Relaxed structures: Ca2PdAu3In2

Hydrostatic pressure was applied to Ca2PdAu3In2. The atoms and the lattice relaxed at each pressure.

Ca2PdAu3In2 (P3m1), relaxed in PBEsol+SOC (our DFT code):
{"group": "P3m1", "cell": {"a": 4.655, "c": 8.979}, "sites": [["Au", "1a", 0, 0, 0.6544], ["Au", "1b", "1/3", "2/3", 0.1651], ["Au", "1b", "1/3", "2/3", 0.8421], ["Ca", "1a", 0, 0, 0.0001], ["Ca", "1b", "1/3", "2/3", 0.4985], ["In", "1c", "2/3", "1/3", 0.2628], ["In", "1c", "2/3", "1/3", 0.7459], ["Pd", "1a", 0, 0, 0.3294]]}

Ca2PdAu3In2 (P3m1), relaxed in r2SCAN+SOC (our DFT code):
{"group": "P3m1", "cell": {"a": 4.683, "c": 9.114}, "sites": [["Au", "1a", 0, 0, 0.6533], ["Au", "1b", "1/3", "2/3", 0.1659], ["Au", "1b", "1/3", "2/3", 0.843], ["Ca", "1a", 0, 0, 0], ["Ca", "1b", "1/3", "2/3", 0.4986], ["In", "1c", "2/3", "1/3", 0.262], ["In", "1c", "2/3", "1/3", 0.7465], ["Pd", "1a", 0, 0, 0.3287]]}

Ca2PdAu3In2 (P3m1), relaxed in LDA (SIESTA):
{"group": "P3m1", "cell": {"a": 4.639, "c": 8.868}, "sites": [["Au", "1a", 0, 0, 0.653], ["Au", "1b", "1/3", "2/3", 0.1637], ["Au", "1b", "1/3", "2/3", 0.8416], ["Ca", "1a", 0, 0, 0.001], ["Ca", "1b", "1/3", "2/3", 0.4973], ["In", "1c", "2/3", "1/3", 0.2644], ["In", "1c", "2/3", "1/3", 0.7464], ["Pd", "1a", 0, 0, 0.3308]]}

Ca2PdAu3In2 (P3m1), at 1 GPa, relaxed in r2SCAN (our DFT code):
{"group": "P3m1", "cell": {"a": 4.677, "c": 9.091}, "sites": [["Au", "1a", 0, 0, 0.6519], ["Au", "1b", "1/3", "2/3", 0.1658], ["Au", "1b", "1/3", "2/3", 0.8433], ["Ca", "1a", 0, 0, 0.0003], ["Ca", "1b", "1/3", "2/3", 0.4982], ["In", "1c", "2/3", "1/3", 0.2634], ["In", "1c", "2/3", "1/3", 0.7465], ["Pd", "1a", 0, 0, 0.3288]]}

Ca2PdAu3In2 (P3m1), at 1 GPa, relaxed in PBEsol (Quantum ESPRESSO):
{"group": "P3m1", "cell": {"a": 4.643, "c": 8.954}, "sites": [["Au", "1a", 0, 0, 0.6534], ["Au", "1b", "1/3", "2/3", 0.1649], ["Au", "1b", "1/3", "2/3", 0.8421], ["Ca", "1a", 0, 0, 0.0003], ["Ca", "1b", "1/3", "2/3", 0.498], ["In", "1c", "2/3", "1/3", 0.264], ["In", "1c", "2/3", "1/3", 0.7459], ["Pd", "1a", 0, 0, 0.3296]]}

Ca2PdAu3In2 (P3m1), at 1 GPa, relaxed in PBEsol+SOC (our DFT code):
{"group": "P3m1", "cell": {"a": 4.641, "c": 8.932}, "sites": [["Au", "1a", 0, 0, 0.6544], ["Au", "1b", "1/3", "2/3", 0.1647], ["Au", "1b", "1/3", "2/3", 0.8419], ["Ca", "1a", 0, 0, 0.0002], ["Ca", "1b", "1/3", "2/3", 0.4984], ["In", "1c", "2/3", "1/3", 0.2629], ["In", "1c", "2/3", "1/3", 0.7459], ["Pd", "1a", 0, 0, 0.3298]]}

Ca2PdAu3In2 (P3m1), at 1 GPa, relaxed in r2SCAN+SOC (our DFT code):
{"group": "P3m1", "cell": {"a": 4.668, "c": 9.062}, "sites": [["Au", "1a", 0, 0, 0.6535], ["Au", "1b", "1/3", "2/3", 0.1655], ["Au", "1b", "1/3", "2/3", 0.8429], ["Ca", "1a", 0, 0, 0], ["Ca", "1b", "1/3", "2/3", 0.4986], ["In", "1c", "2/3", "1/3", 0.2621], ["In", "1c", "2/3", "1/3", 0.7464], ["Pd", "1a", 0, 0, 0.3292]]}

Ca2PdAu3In2 (P3m1), at 1 GPa, relaxed in HSE06 (our DFT code):
{"group": "P3m1", "cell": {"a": 4.71, "c": 9.062}, "sites": [["Au", "1a", 0, 0, 0.657], ["Au", "1b", "1/3", "2/3", 0.1649], ["Au", "1b", "1/3", "2/3", 0.8414], ["Ca", "1a", 0, 0, 0.001], ["Ca", "1b", "1/3", "2/3", 0.4978], ["In", "1c", "2/3", "1/3", 0.2637], ["In", "1c", "2/3", "1/3", 0.7444], ["Pd", "1a", 0, 0, 0.328]]}

Ca2PdAu3In2 (P3m1), at 1 GPa, relaxed in LDA (SIESTA):
{"group": "P3m1", "cell": {"a": 4.625, "c": 8.83}, "sites": [["Au", "1a", 0, 0, 0.653], ["Au", "1b", "1/3", "2/3", 0.1634], ["Au", "1b", "1/3", "2/3", 0.8416], ["Ca", "1a", 0, 0, 0.0011], ["Ca", "1b", "1/3", "2/3", 0.4972], ["In", "1c", "2/3", "1/3", 0.2645], ["In", "1c", "2/3", "1/3", 0.7463], ["Pd", "1a", 0, 0, 0.3311]]}

Ca2PdAu3In2 (P3m1), at 2 GPa, relaxed in r2SCAN (our DFT code):
{"group": "P3m1", "cell": {"a": 4.662, "c": 9.043}, "sites": [["Au", "1a", 0, 0, 0.6521], ["Au", "1b", "1/3", "2/3", 0.1654], ["Au", "1b", "1/3", "2/3", 0.8431], ["Ca", "1a", 0, 0, 0.0003], ["Ca", "1b", "1/3", "2/3", 0.4981], ["In", "1c", "2/3", "1/3", 0.2634], ["In", "1c", "2/3", "1/3", 0.7466], ["Pd", "1a", 0, 0, 0.3292]]}

Ca2PdAu3In2 (P3m1), at 2 GPa, relaxed in PBEsol (Quantum ESPRESSO):
{"group": "P3m1", "cell": {"a": 4.629, "c": 8.91}, "sites": [["Au", "1a", 0, 0, 0.6535], ["Au", "1b", "1/3", "2/3", 0.1646], ["Au", "1b", "1/3", "2/3", 0.842], ["Ca", "1a", 0, 0, 0.0004], ["Ca", "1b", "1/3", "2/3", 0.498], ["In", "1c", "2/3", "1/3", 0.264], ["In", "1c", "2/3", "1/3", 0.7459], ["Pd", "1a", 0, 0, 0.3299]]}

Ca2PdAu3In2 (P3m1), at 2 GPa, relaxed in PBEsol+SOC (our DFT code):
{"group": "P3m1", "cell": {"a": 4.627, "c": 8.889}, "sites": [["Au", "1a", 0, 0, 0.6545], ["Au", "1b", "1/3", "2/3", 0.1645], ["Au", "1b", "1/3", "2/3", 0.8418], ["Ca", "1a", 0, 0, 0.0002], ["Ca", "1b", "1/3", "2/3", 0.4984], ["In", "1c", "2/3", "1/3", 0.2629], ["In", "1c", "2/3", "1/3", 0.7458], ["Pd", "1a", 0, 0, 0.3301]]}

Ca2PdAu3In2 (P3m1), at 2 GPa, relaxed in r2SCAN+SOC (our DFT code):
{"group": "P3m1", "cell": {"a": 4.653, "c": 9.014}, "sites": [["Au", "1a", 0, 0, 0.6537], ["Au", "1b", "1/3", "2/3", 0.1651], ["Au", "1b", "1/3", "2/3", 0.8427], ["Ca", "1a", 0, 0, 0.0001], ["Ca", "1b", "1/3", "2/3", 0.4985], ["In", "1c", "2/3", "1/3", 0.2622], ["In", "1c", "2/3", "1/3", 0.7463], ["Pd", "1a", 0, 0, 0.3297]]}

Ca2PdAu3In2 (P3m1), at 2 GPa, relaxed in HSE06 (our DFT code):
{"group": "P3m1", "cell": {"a": 4.694, "c": 9.013}, "sites": [["Au", "1a", 0, 0, 0.6568], ["Au", "1b", "1/3", "2/3", 0.1646], ["Au", "1b", "1/3", "2/3", 0.8412], ["Ca", "1a", 0, 0, 0.0011], ["Ca", "1b", "1/3", "2/3", 0.4977], ["In", "1c", "2/3", "1/3", 0.2638], ["In", "1c", "2/3", "1/3", 0.7445], ["Pd", "1a", 0, 0, 0.3285]]}

Ca2PdAu3In2 (P3m1), at 2 GPa, relaxed in LDA (SIESTA):
{"group": "P3m1", "cell": {"a": 4.611, "c": 8.794}, "sites": [["Au", "1a", 0, 0, 0.6528], ["Au", "1b", "1/3", "2/3", 0.1633], ["Au", "1b", "1/3", "2/3", 0.8417], ["Ca", "1a", 0, 0, 0.001], ["Ca", "1b", "1/3", "2/3", 0.4972], ["In", "1c", "2/3", "1/3", 0.2645], ["In", "1c", "2/3", "1/3", 0.7463], ["Pd", "1a", 0, 0, 0.3313]]}

Ca2PdAu3In2 (P3m1), at 4 GPa, relaxed in r2SCAN (our DFT code):
{"group": "P3m1", "cell": {"a": 4.634, "c": 8.957}, "sites": [["Au", "1a", 0, 0, 0.6524], ["Au", "1b", "1/3", "2/3", 0.1648], ["Au", "1b", "1/3", "2/3", 0.8428], ["Ca", "1a", 0, 0, 0.0004], ["Ca", "1b", "1/3", "2/3", 0.498], ["In", "1c", "2/3", "1/3", 0.2634], ["In", "1c", "2/3", "1/3", 0.7465], ["Pd", "1a", 0, 0, 0.3299]]}

Ca2PdAu3In2 (P3m1), at 4 GPa, relaxed in PBEsol (Quantum ESPRESSO):
{"group": "P3m1", "cell": {"a": 4.602, "c": 8.832}, "sites": [["Au", "1a", 0, 0, 0.6537], ["Au", "1b", "1/3", "2/3", 0.1642], ["Au", "1b", "1/3", "2/3", 0.8417], ["Ca", "1a", 0, 0, 0.0004], ["Ca", "1b", "1/3", "2/3", 0.4979], ["In", "1c", "2/3", "1/3", 0.2641], ["In", "1c", "2/3", "1/3", 0.7459], ["Pd", "1a", 0, 0, 0.3304]]}

Ca2PdAu3In2 (P3m1), at 4 GPa, relaxed in PBEsol+SOC (our DFT code):
{"group": "P3m1", "cell": {"a": 4.601, "c": 8.811}, "sites": [["Au", "1a", 0, 0, 0.6546], ["Au", "1b", "1/3", "2/3", 0.1641], ["Au", "1b", "1/3", "2/3", 0.8416], ["Ca", "1a", 0, 0, 0.0003], ["Ca", "1b", "1/3", "2/3", 0.4983], ["In", "1c", "2/3", "1/3", 0.2631], ["In", "1c", "2/3", "1/3", 0.7458], ["Pd", "1a", 0, 0, 0.3306]]}

Ca2PdAu3In2 (P3m1), at 4 GPa, relaxed in r2SCAN+SOC (our DFT code):
{"group": "P3m1", "cell": {"a": 4.627, "c": 8.929}, "sites": [["Au", "1a", 0, 0, 0.6539], ["Au", "1b", "1/3", "2/3", 0.1646], ["Au", "1b", "1/3", "2/3", 0.8423], ["Ca", "1a", 0, 0, 0.0001], ["Ca", "1b", "1/3", "2/3", 0.4984], ["In", "1c", "2/3", "1/3", 0.2622], ["In", "1c", "2/3", "1/3", 0.7462], ["Pd", "1a", 0, 0, 0.3304]]}

Ca2PdAu3In2 (P3m1), at 4 GPa, relaxed in HSE06 (our DFT code):
{"group": "P3m1", "cell": {"a": 4.664, "c": 8.925}, "sites": [["Au", "1a", 0, 0, 0.6567], ["Au", "1b", "1/3", "2/3", 0.1641], ["Au", "1b", "1/3", "2/3", 0.841], ["Ca", "1a", 0, 0, 0.0011], ["Ca", "1b", "1/3", "2/3", 0.4976], ["In", "1c", "2/3", "1/3", 0.2639], ["In", "1c", "2/3", "1/3", 0.7445], ["Pd", "1a", 0, 0, 0.3292]]}

Ca2PdAu3In2 (P3m1), at 4 GPa, relaxed in LDA (SIESTA):
{"group": "P3m1", "cell": {"a": 4.587, "c": 8.721}, "sites": [["Au", "1a", 0, 0, 0.6525], ["Au", "1b", "1/3", "2/3", 0.1633], ["Au", "1b", "1/3", "2/3", 0.8417], ["Ca", "1a", 0, 0, 0.0009], ["Ca", "1b", "1/3", "2/3", 0.4975], ["In", "1c", "2/3", "1/3", 0.2648], ["In", "1c", "2/3", "1/3", 0.7463], ["Pd", "1a", 0, 0, 0.3313]]}
